Relaxed structures: MoO3

The amount of Se in MoO3 was varied, by putting it in place of one O atom (site 3 of 3) in cells of 64, 32 and 16 atoms. In each cell the atoms and the lattice relaxed.

Se substituting for O (site 3 of 3) in MoO3 (Pnma), 2.08% Se, relaxed in r2SCAN+rVV10:
64
Lattice="0.0064 0 -7.8099 0.0032 -7.4356 -3.9049 -14.095 0 0.0123" pbc="T T T"
Se -8.127 -6.506 -10.409
Mo -5.346 -6.506 -10.03
O -5.866 -4.634 -9.783
O -1.219 -4.646 -9.828
O -12.919 -6.506 -9.662
O -3.697 -6.506 -9.74
Mo -8.644 -4.387 -9.397
O -10.311 -4.348 -9.446
Mo -1.455 -4.644 -8.101
Mo -1.462 -0.927 -8.097
O -3.114 -4.604 -7.956
O -5.824 -6.506 -7.896
O -5.74 -2.815 -7.879
O -3.12 -0.921 -7.904
O -0.945 -6.506 -7.807
O -13.191 -4.644 -7.77
O -0.936 -2.785 -7.807
O -8.432 -1.199 -7.751
O -13.235 -0.918 -7.777
O -11.023 -6.506 -7.696
O -8.23 -4.672 -7.726
O -11.059 -2.684 -7.634
Mo -12.682 -6.506 -7.496
Mo -12.715 -2.777 -7.475
Mo -5.524 -6.506 -6.166
O -3.858 -6.506 -6.1
Mo -5.498 -2.791 -6.143
O -3.839 -2.897 -5.989
O -1.258 -4.647 -5.924
O -7.854 -2.841 -5.906
O -5.869 -0.942 -5.878
O -1.223 -0.931 -5.924
O -12.886 -6.506 -5.762
O -6.097 -4.683 -5.831
O -10.14 -4.631 -5.849
O -12.934 -2.791 -5.745
O -7.979 -6.506 -5.647
Mo -8.494 -4.652 -5.571
O -10.315 -1.229 -5.541
Mo -8.647 -1.19 -5.492
Mo -1.466 -4.65 -4.192
Mo -1.458 -0.932 -4.196
O -3.117 -0.973 -4.051
O -5.461 -6.506 -3.96
O -3.123 -4.656 -3.999
O -5.743 -2.761 -3.974
O -0.946 -6.506 -3.911
O -13.238 -4.659 -3.873
O -0.94 -2.792 -3.902
O -13.194 -0.933 -3.865
O -11.042 -6.506 -3.754
O -8.435 -4.378 -3.846
O -8.233 -0.905 -3.821
O -11.062 -2.893 -3.729
Mo -12.707 -6.506 -3.581
Mo -12.718 -2.8 -3.57
Mo -5.501 -2.785 -2.238
O -3.842 -2.68 -2.084
O -7.857 -2.736 -2.001
O -1.261 -0.93 -2.019
O -10.143 -0.946 -1.944
O -6.1 -0.894 -1.926
O -12.937 -2.786 -1.841
Mo -8.497 -0.925 -1.666

Se substituting for O (site 3 of 3) in MoO3 (Pnma), 4.17% Se, relaxed in r2SCAN+rVV10 (doubtful: the cells may differ in a second way, such as a distortion that only some of them made, so their differences needn't come from the stated change):
32
Lattice="0.0895 3.6634 3.8536 0.0895 -3.6634 3.8536 15.5576 0 0.3669" pbc="T T T"
Se 6.981 0.916 1.305
O 3.917 -0.698 1.944
O 1.361 0.916 1.951
Mo 5.556 -0.949 2.134
O 14.354 -0.964 2.227
Mo 10.027 0.916 2.232
O 9.521 -0.928 2.474
O 11.681 0.916 2.453
O 3.186 -2.748 3.737
O 0.999 -0.91 3.798
O 5.823 -0.59 3.83
O 5.823 2.422 3.83
O 0.999 2.742 3.798
Mo 14.149 -0.936 3.967
O 3.207 0.916 4.047
Mo 14.149 2.767 3.967
Mo 1.542 -2.748 4.056
O 12.497 -1.054 4.149
Mo 1.541 0.916 4.091
O 12.497 2.886 4.149
O 14.646 0.916 4.183
O 9.964 -2.748 4.32
O 14.762 -2.748 4.29
O 9.569 0.916 4.333
O 4.006 -1.134 5.798
O 1.23 0.916 5.81
O 11.781 0.916 5.894
Mo 5.645 -0.883 5.987
O 6.198 0.916 6.006
Mo 10.12 0.916 6.021
O 14.444 -0.868 6.081
O 9.61 -0.903 6.327

Se substituting for O (site 3 of 3) in MoO3 (Pnma), 4.17% Se, relaxed in rVV10 (doubtful: the cells may differ in a second way, such as a distortion that only some of them made, so their differences needn't come from the stated change):
32
Lattice="0.0905 3.707 3.8951 0.0905 -3.707 3.8951 15.7945 0 0.3693" pbc="T T T"
Se 7.094 0.927 1.292
O 4.001 -0.727 1.965
O 1.386 0.927 1.971
Mo 5.666 -0.967 2.149
O 14.562 -0.973 2.256
Mo 10.152 0.927 2.259
O 9.636 -0.939 2.498
O 11.83 0.927 2.479
O 3.247 -2.78 3.792
O 1.029 -0.92 3.842
O 1.029 2.773 3.842
O 5.949 -0.597 3.866
O 5.949 2.45 3.866
Mo 14.351 -0.946 4.019
Mo 14.351 2.799 4.019
Mo 1.577 -2.78 4.095
Mo 1.583 0.927 4.128
O 3.271 0.927 4.078
O 12.675 -1.059 4.195
O 14.851 0.927 4.232
O 12.675 2.913 4.195
O 14.974 -2.78 4.334
O 10.084 -2.78 4.365
O 9.683 0.927 4.377
O 4.091 -1.126 5.861
O 1.269 0.927 5.871
Mo 5.756 -0.887 6.044
O 11.925 0.927 5.958
O 6.34 0.927 6.074
Mo 10.241 0.927 6.087
O 14.653 -0.88 6.151
O 9.726 -0.915 6.393
